Relaxed structures: GaB3As3Sb

One point defect at a time was put into GaB3As3Sb: B vacancy (site 2 of 3); B-on-As antisite (site 2 of 3). The perfect cell has 32 atoms. Its lattice was held, and the atoms relaxed.

A neutral B vacancy (site 2 of 3) in GaB3As3Sb (Pmm2), 32-atom cell, relaxed in PBEsol (VASP):
{"group": "Fmm2", "cell": {"a": 7.195, "b": 14.358, "c": 20.766}, "sites": [["As", "8b", 0.25, 0.25, 0.0457], ["As", "8c", 0, 0.1219, 0.6969], ["As", "8c", 0, 0.124, 0.9354], ["As", "8c", 0, 0.1242, 0.4368], ["As", "8c", 0, 0.1253, 0.2066], ["As", "8d", 0.2466, 0, 0.0484], ["B", "4a", 0, 0, 0.4946], ["B", "4a", 0, 0, 0.7509], ["B", "4a", 0, 0, 0.9923], ["B", "8c", 0, 0.2445, 0.7499], ["B", "8c", 0, 0.2493, 0.492], ["B", "16e", 0.2483, 0.124, 0.3815], ["Ga", "16e", 0.2364, 0.1269, 0.1243], ["Sb", "8b", 0.25, 0.25, 0.3172], ["Sb", "8d", 0.2353, 0, 0.3145]]}

A neutral B-on-As antisite (site 2 of 3) in GaB3As3Sb (Pmm2), 32-atom cell, relaxed in PBEsol (VASP):
{"group": "Fmm2", "cell": {"a": 7.195, "b": 14.358, "c": 20.766}, "sites": [["As", "4a", 0, 0, 0.3112], ["As", "4a", 0, 0, 0.5701], ["As", "4a", 0, 0, 0.8113], ["As", "8c", 0, 0.2453, 0.0738], ["As", "8c", 0, 0.2498, 0.3117], ["As", "16e", 0.2479, 0.1201, 0.9233], ["B", "4a", 0, 0, 0.0818], ["B", "8b", 0.25, 0.25, 0.256], ["B", "8c", 0, 0.1098, 0.1211], ["B", "8c", 0, 0.1231, 0.3687], ["B", "8c", 0, 0.1252, 0.8677], ["B", "8c", 0, 0.1252, 0.6255], ["B", "8d", 0.2489, 0, 0.7566], ["Ga", "8b", 0.25, 0.25, 0.4957], ["Ga", "8d", 0.2064, 0, 0.0077], ["Sb", "16e", 0.2469, 0.124, 0.1908]]}
